Relaxed structures: CrPt3

In CrPt3, one Cr atom in 8 was replaced by Zr, Nb or Ta. All runs used one cell of 32 atoms, in which the atoms and the lattice relaxed.

Zr substituting for Cr in CrPt3 (Pm-3m), 1 in 8, spin-polarized, relaxed in r2SCAN:
{"group": "Pm-3m", "cell": {"a": 7.828}, "sites": [["Cr", "1b", 0.5, 0.5, 0.5], ["Cr", "3c", 0, 0.5, 0.5], ["Cr", "3d", 0, 0, 0.5], ["Pt", "12i", 0, 0.2518, 0.2518], ["Pt", "12j", 0.2505, 0.2505, 0.5], ["Zr", "1a", 0, 0, 0]]}

Zr substituting for Cr in CrPt3 (Pm-3m), 1 in 8, spin-polarized, relaxed in PBEsol:
{"group": "Pm-3m", "cell": {"a": 7.763}, "sites": [["Cr", "1b", 0.5, 0.5, 0.5], ["Cr", "3c", 0, 0.5, 0.5], ["Cr", "3d", 0, 0, 0.5], ["Pt", "12i", 0, 0.2526, 0.2526], ["Pt", "12j", 0.2509, 0.2509, 0.5], ["Zr", "1a", 0, 0, 0]]}

Nb substituting for Cr in CrPt3 (Pm-3m), 1 in 8, spin-polarized, relaxed in r2SCAN:
{"group": "Pm-3m", "cell": {"a": 7.814}, "sites": [["Cr", "1b", 0.5, 0.5, 0.5], ["Cr", "3c", 0, 0.5, 0.5], ["Cr", "3d", 0, 0, 0.5], ["Nb", "1a", 0, 0, 0], ["Pt", "12i", 0, 0.2494, 0.2494], ["Pt", "12j", 0.2499, 0.2499, 0.5]]}

Nb substituting for Cr in CrPt3 (Pm-3m), 1 in 8, spin-polarized, relaxed in PBEsol:
{"group": "Pm-3m", "cell": {"a": 7.752}, "sites": [["Cr", "1b", 0.5, 0.5, 0.5], ["Cr", "3c", 0, 0.5, 0.5], ["Cr", "3d", 0, 0, 0.5], ["Nb", "1a", 0, 0, 0], ["Pt", "12i", 0, 0.2502, 0.2502], ["Pt", "12j", 0.2503, 0.2503, 0.5]]}

Nb substituting for Cr in CrPt3 (Pm-3m), 1 in 8, spin-polarized, relaxed in HSE06:
{"group": "Pm-3m", "cell": {"a": 7.819}, "sites": [["Cr", "1b", 0.5, 0.5, 0.5], ["Cr", "3c", 0, 0.5, 0.5], ["Cr", "3d", 0, 0, 0.5], ["Nb", "1a", 0, 0, 0], ["Pt", "12i", 0, 0.2482, 0.2482], ["Pt", "12j", 0.2491, 0.2491, 0.5]]}

Nb substituting for Cr in CrPt3 (Pm-3m), 1 in 8, spin-polarized, relaxed in HSE12:
{"group": "Pm-3m", "cell": {"a": 7.824}, "sites": [["Cr", "1b", 0.5, 0.5, 0.5], ["Cr", "3c", 0, 0.5, 0.5], ["Cr", "3d", 0, 0, 0.5], ["Nb", "1a", 0, 0, 0], ["Pt", "12i", 0, 0.248, 0.248], ["Pt", "12j", 0.2491, 0.2491, 0.5]]}

Ta substituting for Cr in CrPt3 (Pm-3m), 1 in 8, spin-polarized, relaxed in r2SCAN:
{"group": "Pm-3m", "cell": {"a": 7.813}, "sites": [["Cr", "1b", 0.5, 0.5, 0.5], ["Cr", "3c", 0, 0.5, 0.5], ["Cr", "3d", 0, 0, 0.5], ["Pt", "12i", 0, 0.2492, 0.2492], ["Pt", "12j", 0.2499, 0.2499, 0.5], ["Ta", "1a", 0, 0, 0]]}

Ta substituting for Cr in CrPt3 (Pm-3m), 1 in 8, spin-polarized, relaxed in PBEsol:
{"group": "Pm-3m", "cell": {"a": 7.752}, "sites": [["Cr", "1b", 0.5, 0.5, 0.5], ["Cr", "3c", 0, 0.5, 0.5], ["Cr", "3d", 0, 0, 0.5], ["Pt", "12i", 0, 0.2501, 0.2501], ["Pt", "12j", 0.2502, 0.2502, 0.5], ["Ta", "1a", 0, 0, 0]]}

Ta substituting for Cr in CrPt3 (Pm-3m), 1 in 8, spin-polarized, relaxed in HSE06:
{"group": "Pm-3m", "cell": {"a": 7.82}, "sites": [["Cr", "1b", 0.5, 0.5, 0.5], ["Cr", "3c", 0, 0.5, 0.5], ["Cr", "3d", 0, 0, 0.5], ["Pt", "12i", 0, 0.2482, 0.2482], ["Pt", "12j", 0.2491, 0.2491, 0.5], ["Ta", "1a", 0, 0, 0]]}

Ta substituting for Cr in CrPt3 (Pm-3m), 1 in 8, spin-polarized, relaxed in HSE12:
{"group": "Pm-3m", "cell": {"a": 7.824}, "sites": [["Cr", "1b", 0.5, 0.5, 0.5], ["Cr", "3c", 0, 0.5, 0.5], ["Cr", "3d", 0, 0, 0.5], ["Pt", "12i", 0, 0.2481, 0.2481], ["Pt", "12j", 0.2492, 0.2492, 0.5], ["Ta", "1a", 0, 0, 0]]}
